Relaxed structures: TiPt6Si6

In TiPt6Si6 at 10 GPa, every Ti atom was replaced by V, Zr or Nb. Each began in the structure of TiPt6Si6, and the atoms and the lattice relaxed at 10 GPa within its symmetry.

TiPt6Si6 (P6/mmm), at 10 GPa, spin-polarized, relaxed in PBE (CP2K):
{"group": "P6/mmm", "cell": {"a": 5.422, "c": 7.631}, "sites": [["Pt", "6i", 0, 0.5, 0.2506], ["Si", "2c", "1/3", "2/3", 0], ["Si", "2d", "1/3", "2/3", 0.5], ["Si", "2e", 0, 0, 0.3398], ["Ti", "1a", 0, 0, 0]]}

VPt6Si6 (P6/mmm), at 10 GPa, spin-polarized, relaxed in PBEsol (Quantum ESPRESSO):
{"group": "P6/mmm", "cell": {"a": 5.352, "c": 7.57}, "sites": [["Pt", "6i", 0, 0.5, 0.2503], ["Si", "2c", "1/3", "2/3", 0], ["Si", "2d", "1/3", "2/3", 0.5], ["Si", "2e", 0, 0, 0.3386], ["V", "1a", 0, 0, 0]]}

NbPt6Si6 (P6/mmm), at 10 GPa, relaxed in PBEsol (Quantum ESPRESSO):
{"group": "P6/mmm", "cell": {"a": 5.325, "c": 7.639}, "sites": [["Nb", "1a", 0, 0, 0], ["Pt", "6i", 0, 0.5, 0.2511], ["Si", "2c", "1/3", "2/3", 0], ["Si", "2d", "1/3", "2/3", 0.5], ["Si", "2e", 0, 0, 0.3416]]}

NbPt6Si6 (P6/mmm), at 10 GPa, relaxed in SCAN (VASP):
{"group": "P6/mmm", "cell": {"a": 5.295, "c": 7.597}, "sites": [["Nb", "1a", 0, 0, 0], ["Pt", "6i", 0, 0.5, 0.2514], ["Si", "2c", "1/3", "2/3", 0], ["Si", "2d", "1/3", "2/3", 0.5], ["Si", "2e", 0, 0, 0.3419]]}

NbPt6Si6 (P6/mmm), at 10 GPa, relaxed in PBE (CP2K):
{"group": "P6/mmm", "cell": {"a": 5.401, "c": 7.673}, "sites": [["Nb", "1a", 0, 0, 0], ["Pt", "6i", 0, 0.5, 0.2514], ["Si", "2c", "1/3", "2/3", 0], ["Si", "2d", "1/3", "2/3", 0.5], ["Si", "2e", 0, 0, 0.341]]}
